Relaxed structures: Sc2CaHfO6

In Sc2CaHfO6 at 3 GPa, every Ca atom was replaced by Mg, Ge or Sn. Each began in the structure of Sc2CaHfO6, and the atoms and the lattice relaxed at 3 GPa within its symmetry.

Sc2CaHfO6 (R-3), at 3 GPa, relaxed in r2SCAN (our DFT code):
{"group": "R-3", "cell": {"a": 5.518, "c": 14.81}, "sites": [["Ca", "3b", 0, 0, 0.5], ["Hf", "3a", 0, 0, 0], ["O", "18f", 0.014, 0.7187, 0.9093], ["Sc", "6c", 0, 0, 0.2]]}

Sc2CaHfO6 (R-3), at 3 GPa, relaxed in r2SCAN+rVV10 (VASP):
{"group": "R-3", "cell": {"a": 5.518, "c": 14.715}, "sites": [["Ca", "3b", 0, 0, 0.5], ["Hf", "3a", 0, 0, 0], ["O", "18f", 0.0125, 0.2942, 0.9097], ["Sc", "6c", 0, 0, 0.2009]]}

Sc2MgHfO6 (R-3), at 3 GPa, relaxed in r2SCAN (our DFT code):
{"group": "R-3", "cell": {"a": 5.301, "c": 14.592}, "sites": [["Hf", "3a", 0, 0, 0], ["Mg", "3b", 0, 0, 0.5], ["O", "18f", 0.019, 0.711, 0.0923], ["Sc", "6c", 0, 0, 0.2027]]}

Sc2MgHfO6 (R-3), at 3 GPa, relaxed in r2SCAN+rVV10 (VASP):
{"group": "R-3", "cell": {"a": 5.294, "c": 14.476}, "sites": [["Hf", "3a", 0, 0, 0], ["Mg", "3b", 0, 0, 0.5], ["O", "18f", 0.0221, 0.7128, 0.0919], ["Sc", "6c", 0, 0, 0.204]]}

Sc2GeHfO6 (R-3), at 3 GPa, relaxed in r2SCAN (our DFT code):
{"group": "R-3", "cell": {"a": 5.492, "c": 14.907}, "sites": [["Ge", "3b", 0, 0, 0.5], ["Hf", "3a", 0, 0, 0], ["O", "18f", 0.0145, 0.2956, 0.9094], ["Sc", "6c", 0, 0, 0.1988]]}

Sc2GeHfO6 (R-3), at 3 GPa, relaxed in r2SCAN+rVV10 (VASP):
{"group": "R-3", "cell": {"a": 5.488, "c": 14.797}, "sites": [["Ge", "3b", 0, 0, 0.5], ["Hf", "3a", 0, 0, 0], ["O", "18f", 0.0121, 0.2942, 0.9098], ["Sc", "6c", 0, 0, 0.1998]]}

Sc2SnHfO6 (R-3), at 3 GPa, relaxed in r2SCAN (our DFT code):
{"group": "R-3", "cell": {"a": 5.62, "c": 15.044}, "sites": [["Hf", "3a", 0, 0, 0], ["O", "18f", 0.0341, 0.631, 0.5773], ["Sc", "6c", 0, 0, 0.1977], ["Sn", "3b", 0, 0, 0.5]]}

Sc2SnHfO6 (R-3), at 3 GPa, relaxed in r2SCAN+rVV10 (VASP):
{"group": "R-3", "cell": {"a": 5.613, "c": 14.927}, "sites": [["Hf", "3a", 0, 0, 0], ["O", "18f", 0.0325, 0.2978, 0.9109], ["Sc", "6c", 0, 0, 0.1987], ["Sn", "3b", 0, 0, 0.5]]}
